Relaxed structures: YTaO4

In YTaO4, a fraction x of the Y atoms was replaced by La. Every composition used one cell of 12 atoms with 2 of these sites, and the atoms and the lattice relaxed.

LaYTa2O8 (P2), relaxed in PBEsol (Quantum ESPRESSO):
{"group": "P2", "cell": {"a": 5.198, "b": 5.552, "c": 5.378, "beta": 96.99}, "sites": [["La", "1d", 0.5, 0.7328, 0.5], ["O", "2e", 0.2234, 0.9424, 0.7583], ["O", "2e", 0.2296, 0.0674, 0.2521], ["O", "2e", 0.2468, 0.4041, 0.6519], ["O", "2e", 0.2469, 0.5855, 0.1321], ["Ta", "1a", 0, 0.814, 0], ["Ta", "1b", 0, 0.1874, 0.5], ["Y", "1c", 0.5, 0.2671, 0]]}
